Computed properties of GeZrN2 (P4/mmm)

GeZrN2 was built from HfZrN2 (P4/mmm; itself made from ZrN by substitution) by replacing Hf by Ge.

How was it computed?
We optimised the atoms and lattice with plane-wave PBEsol in VASP, keeping the symmetry. For comparison we relaxed it with the machine-learned potential PET-OMat-S and revTPSS (VASP).

Computing times, on virtual CPUs of a shared server
Method | k-points | One run
PBEsol (VASP) | 12×12×8 | 66 s on 1 CPU
revTPSS (VASP) | 12×12×8 | 3.6 min on 1 CPU
PET-OMat-S | n/a | under 1 s on 1 CPU
One run is the wall time to compute the 4-atom cell from scratch, at fixed geometry with those k-points, plus any analysis of its bands, orbitals and charges, which differs between methods.

A machine-learned potential finds that this structure, once disturbed, distorts and gains at least 175 meV per atom. The Fermi velocity is from interpolated bands, which at times puts it 10 to 20% too low. The density of states is a broadened average over interpolated bands, and can be 20% or more from the value at the Fermi level itself.

Where are the atoms?
The crystal is tetragonal, P4/mmm (No. 123), with a = 3.206 Å, c = 4.604 Å. Its sites are N 1a (0, 0, 0), 1d (1/2, 1/2, 1/2); Zr 1b (0, 0, 1/2); Ge 1c (1/2, 1/2, 0).

What is known of its stability?
At 0 K, PBEsol finds it unstable, with imaginary vibration at the zone centre (down to 161i cm⁻¹).

What does the calculation predict?
Property | PBEsol | PET-OMat-S | revTPSS
Formation energy (eV/atom) | −0.681 | −0.568 | −0.611
Volume per atom (Å³) | 11.83 | 12.25 | 12.03
Bulk modulus (GPa) | 199 | 179 | n/a
Density of states at E_F (states/eV per atom) | 0.39 | n/a | 0.39
Shear modulus (GPa) | 82 | 80 | n/a
Debye temperature from elasticity (K) | 512 | 505 | n/a
Highest phonon at Γ (cm⁻¹) | 456 | 425 | n/a
Mean Fermi velocity (10⁵ m/s) | 7.0 | n/a | 7.1

It has no band gap in PBEsol, and the states at the Fermi level are mainly Zr d, N p and Ge s.